Relaxed structures: Ti23SbAl8C16

A second Sb atom was put on Ti sites at different distances from the first, in Sb-doped Ti3AlC2. All runs used one cell of 48 atoms, in which the atoms and the lattice relaxed.

Ti23SbAl8C16 (P3m1), relaxed in r2SCAN:
{"group": "P3m1", "cell": {"a": 6.15, "c": 18.679}, "sites": [["Al", "1b", "1/3", "2/3", 0.2495], ["Al", "1b", "1/3", "2/3", 0.7495], ["Al", "3d", 0.3324, 0.1662, 0.7494], ["Al", "3d", 0.3578, 0.1789, 0.255], ["C", "1a", 0, 0, 0.5696], ["C", "1a", 0, 0, 0.93], ["C", "1c", "2/3", "1/3", 0.0682], ["C", "1c", "2/3", "1/3", 0.4317], ["C", "3d", 0.1665, 0.3331, 0.4313], ["C", "3d", 0.1698, 0.3397, 0.0664], ["C", "3d", 0.5, 0, 0.5697], ["C", "3d", 0.5001, 0.0001, 0.9289], ["Sb", "1a", 0, 0, 0.1423], ["Ti", "1a", 0, 0, 0.3738], ["Ti", "1b", "1/3", "2/3", 0.5003], ["Ti", "1b", "1/3", "2/3", 0.9977], ["Ti", "1c", "2/3", "1/3", 0.6271], ["Ti", "1c", "2/3", "1/3", 0.8715], ["Ti", "3d", 0.001, 0.5005, 0.3738], ["Ti", "3d", 0.0013, 0.5006, 0.125], ["Ti", "3d", 0.1659, 0.3318, 0.8713], ["Ti", "3d", 0.1667, 0.3333, 0.627], ["Ti", "3d", 0.3322, 0.1661, 0.9982], ["Ti", "3d", 0.3336, 0.1668, 0.5004]]}

Ti23SbAl8C16 (P3m1), relaxed in PBEsol:
{"group": "P3m1", "cell": {"a": 6.113, "c": 18.558}, "sites": [["Al", "1b", "1/3", "2/3", 0.2495], ["Al", "1b", "1/3", "2/3", 0.7494], ["Al", "3d", 0.3326, 0.1663, 0.7493], ["Al", "3d", 0.3565, 0.1783, 0.2555], ["C", "1a", 0, 0, 0.5694], ["C", "1a", 0, 0, 0.9301], ["C", "1c", "2/3", "1/3", 0.0677], ["C", "1c", "2/3", "1/3", 0.4319], ["C", "3d", 0.1666, 0.3331, 0.4317], ["C", "3d", 0.17, 0.3401, 0.0659], ["C", "3d", 0.5, 0.0001, 0.5694], ["C", "3d", 0.5001, 0.0002, 0.929], ["Sb", "1a", 0, 0, 0.1417], ["Ti", "1a", 0, 0, 0.3742], ["Ti", "1b", "1/3", "2/3", 0.5004], ["Ti", "1b", "1/3", "2/3", 0.9974], ["Ti", "1c", "2/3", "1/3", 0.6268], ["Ti", "1c", "2/3", "1/3", 0.8716], ["Ti", "3d", 0.0012, 0.5006, 0.3742], ["Ti", "3d", 0.0014, 0.5007, 0.1246], ["Ti", "3d", 0.1658, 0.3317, 0.8714], ["Ti", "3d", 0.1667, 0.3333, 0.6267], ["Ti", "3d", 0.3324, 0.1662, 0.9981], ["Ti", "3d", 0.3336, 0.1668, 0.5005]]}

Ti11SbAl4C8 (Pm), close pair, relaxed in r2SCAN:
{"group": "Pm", "cell": {"a": 5.337, "b": 3.095, "c": 18.808, "beta": 90.24}, "sites": [["Al", "1a", 0.0011, 0, 0.7486], ["Al", "1a", 0.0049, 0, 0.2604], ["Al", "1b", 0.4712, 0.5, 0.2556], ["Al", "1b", 0.5017, 0.5, 0.7486], ["C", "1a", 0.3314, 0, 0.5704], ["C", "1a", 0.3373, 0, 0.9267], ["C", "1a", 0.6629, 0, 0.433], ["C", "1a", 0.6667, 0, 0.0641], ["C", "1b", 0.1627, 0.5, 0.4335], ["C", "1b", 0.1813, 0.5, 0.0646], ["C", "1b", 0.8315, 0.5, 0.5704], ["C", "1b", 0.8372, 0.5, 0.9279], ["Sb", "1b", 0.8372, 0.5, 0.1383], ["Ti", "1a", 0.0032, 0, 0.9952], ["Ti", "1a", 0.3292, 0, 0.3767], ["Ti", "1a", 0.3426, 0, 0.1211], ["Ti", "1a", 0.6656, 0, 0.6271], ["Ti", "1a", 0.6717, 0, 0.8689], ["Ti", "1a", 0.9971, 0, 0.5018], ["Ti", "1b", 0.1659, 0.5, 0.6272], ["Ti", "1b", 0.1684, 0.5, 0.8693], ["Ti", "1b", 0.4972, 0.5, 0.5018], ["Ti", "1b", 0.5042, 0.5, 0.9931], ["Ti", "1b", 0.8278, 0.5, 0.376]]}

Ti11SbAl4C8 (Pm), close pair, relaxed in PBEsol:
{"group": "Pm", "cell": {"a": 5.302, "b": 3.077, "c": 18.698, "beta": 90.28}, "sites": [["Al", "1a", 0.4719, 0, 0.256], ["Al", "1a", 0.5019, 0, 0.7485], ["Al", "1b", 0.0015, 0.5, 0.7484], ["Al", "1b", 0.0015, 0.5, 0.2616], ["C", "1a", 0.1617, 0, 0.4339], ["C", "1a", 0.1826, 0, 0.0637], ["C", "1a", 0.8311, 0, 0.5703], ["C", "1a", 0.838, 0, 0.9277], ["C", "1b", 0.331, 0.5, 0.5702], ["C", "1b", 0.3379, 0.5, 0.9264], ["C", "1b", 0.6621, 0.5, 0.4336], ["C", "1b", 0.6673, 0.5, 0.063], ["Sb", "1a", 0.8382, 0, 0.1381], ["Ti", "1a", 0.1657, 0, 0.627], ["Ti", "1a", 0.169, 0, 0.8693], ["Ti", "1a", 0.4965, 0, 0.502], ["Ti", "1a", 0.5051, 0, 0.9929], ["Ti", "1a", 0.8264, 0, 0.3767], ["Ti", "1b", 0.0041, 0.5, 0.995], ["Ti", "1b", 0.3283, 0.5, 0.3773], ["Ti", "1b", 0.3439, 0.5, 0.1206], ["Ti", "1b", 0.6654, 0.5, 0.6269], ["Ti", "1b", 0.6724, 0.5, 0.8689], ["Ti", "1b", 0.9965, 0.5, 0.502]]}

Ti11SbAl4C8 (P-6m2), middle pair, relaxed in r2SCAN:
{"group": "P-6m2", "cell": {"a": 6.168, "c": 18.773}, "sites": [["Al", "1c", "1/3", "2/3", 0], ["Al", "1d", "1/3", "2/3", 0.5], ["Al", "3j", 0.3783, 0.1892, 0], ["Al", "3k", 0.3321, 0.166, 0.5], ["C", "2g", 0, 0, 0.3205], ["C", "2i", "2/3", "1/3", 0.1831], ["C", "6n", 0.1702, 0.3404, 0.1847], ["C", "6n", 0.5001, 0.0002, 0.3216], ["Sb", "2g", 0, 0, 0.109], ["Ti", "2h", "1/3", "2/3", 0.2534], ["Ti", "2i", "2/3", "1/3", 0.3785], ["Ti", "6n", 0.0022, 0.5011, 0.1265], ["Ti", "6n", 0.1659, 0.3319, 0.3787], ["Ti", "6n", 0.3322, 0.1661, 0.2526]]}

Ti11SbAl4C8 (P-6m2), middle pair, relaxed in PBEsol:
{"group": "P-6m2", "cell": {"a": 6.13, "c": 18.669}, "sites": [["Al", "1c", "1/3", "2/3", 0], ["Al", "1d", "1/3", "2/3", 0.5], ["Al", "3j", 0.3764, 0.1882, 0], ["Al", "3k", 0.3323, 0.1661, 0.5], ["C", "2g", 0, 0, 0.3205], ["C", "2i", "2/3", "1/3", 0.1837], ["C", "6n", 0.1705, 0.341, 0.1855], ["C", "6n", 0.5002, 0.0003, 0.3216], ["Sb", "2g", 0, 0, 0.1099], ["Ti", "2h", "1/3", "2/3", 0.2538], ["Ti", "2i", "2/3", "1/3", 0.3785], ["Ti", "6n", 0.0022, 0.5011, 0.1271], ["Ti", "6n", 0.1659, 0.3317, 0.3786], ["Ti", "6n", 0.3325, 0.1662, 0.2529]]}

Ti11SbAl4C8 (Aem2), far pair, relaxed in r2SCAN:
{"group": "Aem2", "cell": {"a": 18.837, "b": 6.157, "c": 10.671}, "sites": [["Al", "4a", 0, 0, 0.4995], ["Al", "4b", 0.5, 0, 0.0118], ["Al", "4c", 0.0001, 0.25, 0.2501], ["Al", "4c", 0.4933, 0.25, 0.2438], ["C", "4c", 0.1777, 0.25, 0.4167], ["C", "4c", 0.179, 0.25, 0.9164], ["C", "4c", 0.3135, 0.25, 0.0869], ["C", "4c", 0.3167, 0.25, 0.5831], ["C", "8d", 0.1777, 0.0001, 0.6664], ["C", "8d", 0.3143, 0.0066, 0.331], ["Sb", "4c", 0.3856, 0.25, 0.9147], ["Ti", "4c", 0.1208, 0.25, 0.0823], ["Ti", "4c", 0.121, 0.25, 0.5832], ["Ti", "4c", 0.2459, 0.25, 0.25], ["Ti", "4c", 0.2469, 0.25, 0.7502], ["Ti", "4c", 0.3738, 0.25, 0.4167], ["Ti", "8d", 0.1209, 0.0013, 0.8336], ["Ti", "8d", 0.2468, 0.0004, 0.9996], ["Ti", "8d", 0.3726, 0.0023, 0.1668]]}

Ti11SbAl4C8 (Aem2), far pair, relaxed in PBEsol:
{"group": "Aem2", "cell": {"a": 18.722, "b": 6.12, "c": 10.609}, "sites": [["Al", "4a", 0, 0, 0.4995], ["Al", "4b", 0.5, 0, 0.0126], ["Al", "4c", 0.0001, 0.25, 0.25], ["Al", "4c", 0.4927, 0.25, 0.2443], ["C", "4c", 0.1778, 0.25, 0.4167], ["C", "4c", 0.1791, 0.25, 0.9164], ["C", "4c", 0.3131, 0.25, 0.087], ["C", "4c", 0.316, 0.25, 0.5831], ["C", "8d", 0.1778, 0.0002, 0.6663], ["C", "8d", 0.3137, 0.0072, 0.3309], ["Sb", "4c", 0.3852, 0.25, 0.9141], ["Ti", "4c", 0.121, 0.25, 0.0821], ["Ti", "4c", 0.1212, 0.25, 0.5832], ["Ti", "4c", 0.2456, 0.25, 0.2499], ["Ti", "4c", 0.2468, 0.25, 0.7501], ["Ti", "4c", 0.3732, 0.25, 0.4166], ["Ti", "8d", 0.121, 0.0014, 0.8335], ["Ti", "8d", 0.2466, 0.0003, 0.9996], ["Ti", "8d", 0.372, 0.0023, 0.1667]]}
